Crystal record: Pt2ZnSe3 (P-3m1)

This crystal was modelled from Pt2HgSe3 (P-3m1) by replacing Hg by Zn.

We optimised the atoms and lattice with plane-wave LDA in VASP, keeping the symmetry. For comparison we relaxed it with the machine-learned potential PET-OMat-S and PBEsol (our DFT code).

Computing times, on virtual CPUs of a shared Intel Xeon (Granite Rapids) server
Method | k-points | One run
LDA (VASP) | 5×5×6 | not given
PBEsol (our DFT code) | 5×5×6 | 33 s on 1 CPU
r2SCAN (our DFT code) | 5×5×6 | 75 s on 1 CPU
PET-OMat-S | n/a | under 1 s on 1 CPU
One run is the wall time to compute the 12-atom cell from scratch, at fixed geometry with those k-points, plus any analysis of its bands, orbitals and charges, which differs between methods.

The density of states is a broadened average over interpolated bands, and can be 20% or more from the value at the Fermi level itself.

The crystal is trigonal (P-3m1). Its primitive cell in extended XYZ format, in Å:
12
Lattice="3.6522 6.3258 0 -7.3044 0 0 0 0 4.855" pbc="T T T"
Se -3.652 4.131 3.561
Se -1.901 1.097 3.561
Se -5.404 1.097 3.561
Se 0 2.195 1.294
Se -1.751 5.228 1.294
Se 1.751 5.228 1.294
Pt 0 0 0
Pt 1.826 3.163 0
Pt -1.826 3.163 0
Pt -3.652 0 0
Zn 0 4.217 3.288
Zn -3.652 2.109 1.566

Method | Formation energy (eV/atom) | Volume per atom (Å³) | Bulk modulus (GPa) | Density of states within 0.4 eV of E_F (states/eV per atom)
LDA | −0.389 | 18.69 | n/a | 0.15
PET-OMat-S | −0.391 | 20.16 | 65 | n/a
PBEsol | −0.388 | 19.12 | n/a | 0.16

It has no band gap in LDA, and the states at the Fermi level are mainly Pt d and Se p.

At 0 K, PET-OMat-S finds no imaginary vibration in a supercell of 24 atoms.